Cubic Ce2NiZrO6 from first principles

Ce2NiZrO6 was built from La2CoTiO6 (Fm-3m) by replacing Ti by Zr, then replacing La by Ce, then replacing Co by Ni.

PBE: plane-wave DFT (VASP), gave the structure
LDA+U: plane-wave DFT (our DFT code; an effective U of 4.5 eV on Ce f and 5 eV on Co d and 5.3 eV on Ni d and 5 eV on Zn d (orthogonalised atomic orbitals)), relaxed for itself
SevenNet-0: machine-learned potential, relaxed for itself
r2SCAN: meta-GGA DFT (our DFT code), at the PBE geometry

Computing times, on virtual CPUs of a shared Intel Xeon (Granite Rapids) server
Method | k-points | One run
PBE (VASP) | 7×7×7 | not given
LDA+U (our DFT code) | 7×7×7 | 53 s on 1 CPU
r2SCAN (our DFT code) | 7×7×7 | 2.5 min on 1 CPU
HSE06 (our DFT code) | 4×4×4 | 2.5 min on 2 CPUs
SevenNet-0 | n/a | under 1 s on 1 CPU
One run is the wall time to compute the 10-atom cell from scratch, at fixed geometry with those k-points, plus any analysis of its bands, orbitals and charges, which differs between methods.

A machine-learned potential finds that this structure, once disturbed, distorts and gains at least 211 meV per atom. PBE often misses the gap of magnetic compounds like this one. The spins were started parallel, and another order may lie lower.

Cubic, Fm-3m (No. 225), with a = 8.010 Å
O 24e (0, 0, 0.255)
Zr 4a (0, 0, 0)
Ni 4b (0, 0, 1/2)
Ce 8c (1/4, 1/4, 1/4)

Zr has 6 O at 2.05 Å; Ni has 6 O at 1.96 Å.

Property | Method and value
Formation energy (eV/atom) | PBE gives −2.543
Spin moment per atom (μB) | PBE gives 0.23, LDA+U gives 0.40, r2SCAN gives 0.40
Volume per atom (Å³) | PBE gives 12.85, SevenNet-0 gives 13.27

It has no band gap in PBE. In our DFT code, PBE converged to another spin state.

At 0 K, SevenNet-0 finds it unstable, with imaginary vibration at the zone centre (down to 295i cm⁻¹).